Relaxed structures: LaYCu4Si4

In LaYCu4Si4, every Cu atom was replaced by Mn or Ni. Each began in the structure of LaYCu4Si4, and the atoms and the lattice relaxed within its symmetry.

LaYCu4Si4 (Cmmm), relaxed in r2SCAN+rVV10:
{"group": "Cmmm", "cell": {"a": 5.732, "b": 9.863, "c": 5.721}, "sites": [["Cu", "8m", 0.25, 0.25, 0.2541], ["La", "2a", 0, 0, 0], ["Si", "4i", 0, 0.3779, 0], ["Si", "4j", 0, 0.1207, 0.5], ["Y", "2c", 0, 0.5, 0.5]]}

LaYCu4Si4 (Cmmm), relaxed in HISS:
{"group": "Cmmm", "cell": {"a": 5.747, "b": 9.932, "c": 5.734}, "sites": [["Cu", "8m", 0.25, 0.25, 0.2537], ["La", "2a", 0, 0, 0], ["Si", "4i", 0, 0.3803, 0], ["Si", "4j", 0, 0.1187, 0.5], ["Y", "2c", 0, 0.5, 0.5]]}

LaYMn4Si4 (Cmmm), spin-polarized, relaxed in PBEsol:
{"group": "Cmmm", "cell": {"a": 5.525, "b": 10.334, "c": 5.532}, "sites": [["La", "2a", 0, 0, 0], ["Mn", "8m", 0.25, 0.25, 0.2545], ["Si", "4i", 0, 0.3736, 0], ["Si", "4j", 0, 0.1225, 0.5], ["Y", "2c", 0, 0.5, 0.5]]}

LaYMn4Si4 (Cmmm), spin-polarized, relaxed in r2SCAN+rVV10:
{"group": "Cmmm", "cell": {"a": 5.571, "b": 10.592, "c": 5.578}, "sites": [["La", "2a", 0, 0, 0], ["Mn", "8m", 0.25, 0.25, 0.2549], ["Si", "4i", 0, 0.3763, 0], ["Si", "4j", 0, 0.1195, 0.5], ["Y", "2c", 0, 0.5, 0.5]]}

LaYMn4Si4 (Cmmm), spin-polarized, relaxed in HISS (doubtful):
{"group": "Cmmm", "cell": {"a": 5.887, "b": 10.946, "c": 5.885}, "sites": [["La", "2a", 0, 0, 0], ["Mn", "8m", 0.25, 0.25, 0.2512], ["Si", "4i", 0, 0.3907, 0], ["Si", "4j", 0, 0.1086, 0.5], ["Y", "2c", 0, 0.5, 0.5]]}

LaYMn4Si4 (Cmmm), spin-polarized, relaxed in HSE06 (doubtful):
{"group": "Cmmm", "cell": {"a": 5.854, "b": 10.925, "c": 5.858}, "sites": [["La", "2a", 0, 0, 0], ["Mn", "8m", 0.25, 0.25, 0.2516], ["Si", "4i", 0, 0.3897, 0], ["Si", "4j", 0, 0.1096, 0.5], ["Y", "2c", 0, 0.5, 0.5]]}

LaYNi4Si4 (Cmmm), relaxed in PBEsol:
{"group": "Cmmm", "cell": {"a": 5.647, "b": 9.498, "c": 5.674}, "sites": [["La", "2a", 0, 0, 0], ["Ni", "8m", 0.25, 0.25, 0.2544], ["Si", "4i", 0, 0.368, 0], ["Si", "4j", 0, 0.1291, 0.5], ["Y", "2c", 0, 0.5, 0.5]]}

LaYNi4Si4 (Cmmm), relaxed in r2SCAN+rVV10:
{"group": "Cmmm", "cell": {"a": 5.673, "b": 9.536, "c": 5.695}, "sites": [["La", "2a", 0, 0, 0], ["Ni", "8m", 0.25, 0.25, 0.2545], ["Si", "4i", 0, 0.3673, 0], ["Si", "4j", 0, 0.1299, 0.5], ["Y", "2c", 0, 0.5, 0.5]]}

LaYNi4Si4 (Cmmm), relaxed in HISS:
{"group": "Cmmm", "cell": {"a": 5.698, "b": 9.409, "c": 5.712}, "sites": [["La", "2a", 0, 0, 0], ["Ni", "8m", 0.25, 0.25, 0.2541], ["Si", "4i", 0, 0.3659, 0], ["Si", "4j", 0, 0.1316, 0.5], ["Y", "2c", 0, 0.5, 0.5]]}

LaYNi4Si4 (Cmmm), relaxed in HSE06:
{"group": "Cmmm", "cell": {"a": 5.702, "b": 9.465, "c": 5.724}, "sites": [["La", "2a", 0, 0, 0], ["Ni", "8m", 0.25, 0.25, 0.2541], ["Si", "4i", 0, 0.3666, 0], ["Si", "4j", 0, 0.1308, 0.5], ["Y", "2c", 0, 0.5, 0.5]]}
